Relaxed structures: CsMgCl3

In CsMgCl3, a fraction x of the Cs atoms was replaced by Rb. Every composition used one cell of 10 atoms with 2 of these sites, and the atoms and the lattice relaxed.

RbMgCl3 (P63/mmc), relaxed in PBE (Quantum ESPRESSO):
{"group": "P6_3/mmc", "cell": {"a": 7.227, "c": 6.235}, "sites": [["Cl", "6h", 0.1576, 0.3153, 0.25], ["Mg", "2a", 0, 0, 0], ["Rb", "2d", "1/3", "2/3", 0.75]]}
